Relaxed structures: GaAl6As7

One point defect at a time was put into GaAl6As7: Ga-on-Al antisite (site 2 of 6); As vacancy (site 3 of 7); As vacancy (site 6 of 7). The perfect cell has 42 atoms. Its lattice was held, and the atoms relaxed.

A neutral Ga-on-Al antisite (site 2 of 6) in GaAl6As7 (Cm), 42-atom cell, relaxed in PBE (VASP):
42
Lattice="-6.0839 -3.5126 0 6.0839 -3.5126 0 2.028 1.1709 23.1674" pbc="T T T"
Al -2.027 -3.512 -0.001
Al 2.028 -3.514 -0.001
Al 6.082 -3.512 -0.001
As -2.028 -3.513 2.482
As 2.028 -3.513 2.482
As 0 0 2.482
Al -4.056 -2.342 3.307
Al 0 -2.342 3.307
Al 4.056 -2.342 3.307
As -4.056 -2.342 5.79
As 0 -2.342 5.79
As 4.056 -2.342 5.79
Al 0 -4.683 6.613
Al -2.028 -1.171 6.613
Al 2.028 -1.171 6.613
As 0.001 -4.683 9.092
As -2.027 -1.17 9.092
As 2.029 -1.17 9.092
Ga -2.027 -3.512 9.932
Ga 2.029 -3.512 9.933
Ga 0.001 0.001 9.933
As -2.028 -3.512 12.421
As 2.028 -3.512 12.421
As 0 0 12.421
Al -4.056 -2.342 13.239
Al 0 -2.342 13.239
Al 4.056 -2.341 13.239
As -4.056 -2.342 15.723
As 0 -2.342 15.723
As 4.056 -2.341 15.723
Al 0 -4.683 16.548
Al -2.028 -1.171 16.548
Al 2.028 -1.171 16.548
As 0.006 -4.688 19.029
As 4.055 -4.676 19.029
As 2.021 -1.175 19.028
Ga -2.029 -3.513 19.859
Al 2.027 -3.513 19.86
Al -0.001 0 19.86
As 2.028 -3.513 22.341
As 0 0 22.341
As -2.028 -3.513 22.35

A neutral As vacancy (site 3 of 7) in GaAl6As7 (Cm), 42-atom cell, spin-polarized, relaxed in PBE (VASP):
41
Lattice="-6.0839 -3.5126 0 6.0839 -3.5126 0 2.028 1.1709 23.1674" pbc="T T T"
As 0.008 0.005 2.444
As -2.026 -3.508 2.461
As 2.033 -3.513 2.461
Al -4.056 -2.342 3.316
Al 0.003 -2.337 3.302
Al 4.062 -2.342 3.302
As -4.073 -2.351 5.826
As 4.044 -2.352 5.806
As -0.014 -2.347 5.806
Al -0.023 -4.686 6.664
Al -2.042 -1.179 6.662
Al 2.015 -1.189 6.664
As -0.055 -4.685 9.169
As -2.046 -1.181 9.165
As 1.999 -1.218 9.169
Ga 1.993 -3.578 10.045
Ga -2.102 -3.511 10.045
Ga -0.001 -0.001 10.009
As -0.019 -0.011 12.512
As 1.967 -3.62 12.568
As -2.152 -3.512 12.568
Al -0.06 -2.369 13.268
Al 4.002 -2.38 13.268
Al -4.166 -2.405 13.675
As 0.028 -2.313 15.724
As 4.095 -2.332 15.724
Al 0.228 -4.762 16.337
Al 2.074 -0.934 16.337
Al -2.088 -1.206 16.488
As 0.08 -4.681 18.87
As 2.07 -1.103 18.87
As -2.005 -1.157 18.971
Al -1.974 -3.511 19.752
Al 2.056 -3.467 19.752
Al 0.056 0.032 19.77
As -1.993 -3.51 22.262
As 2.048 -3.484 22.262
As 0.021 0.012 22.274
Al -4.028 -2.326 23.1
Al 0.02 -2.329 23.125
Al 4.077 -2.331 23.125

A neutral As vacancy (site 6 of 7) in GaAl6As7 (Cm), 42-atom cell, spin-polarized, relaxed in PBE (VASP):
41
Lattice="-6.0839 -3.5126 0 6.0839 -3.5126 0 2.028 1.1709 23.1674" pbc="T T T"
Al 1.989 -3.577 0.112
Al -2.103 -3.515 0.112
Al -0.009 -0.005 0.074
As 1.963 -3.625 2.625
As -2.158 -3.512 2.625
As -0.023 -0.013 2.567
Al -0.065 -2.371 3.33
Al 3.998 -2.383 3.33
Al -4.174 -2.41 3.742
As 0.032 -2.315 5.788
As 4.096 -2.328 5.788
Al 0.236 -4.766 6.392
Al 2.074 -0.925 6.392
Al -2.067 -1.193 6.559
As 0.081 -4.679 8.921
As 2.072 -1.102 8.921
As -1.997 -1.153 9.032
Ga -1.979 -3.509 9.825
Ga 2.056 -3.472 9.825
Ga 0.069 0.04 9.848
As -1.992 -3.509 12.345
As 2.049 -3.483 12.345
As 0.024 0.014 12.359
Al -4.026 -2.324 13.179
Al 0.022 -2.328 13.201
Al 4.078 -2.33 13.201
As -4.047 -2.337 15.691
As 0.002 -2.337 15.706
As 4.061 -2.342 15.706
Al 0.005 -4.683 16.548
Al 2.031 -1.166 16.548
Al -2.027 -1.171 16.563
As -0.013 -4.694 19.051
As -2.046 -1.181 19.072
As 2.012 -1.177 19.051
Al -2.043 -3.532 19.911
Al 2.004 -3.515 19.911
Al -0.015 -0.009 19.908
As -2.061 -3.562 22.416
As 1.969 -3.516 22.416
As -0.023 -0.014 22.412
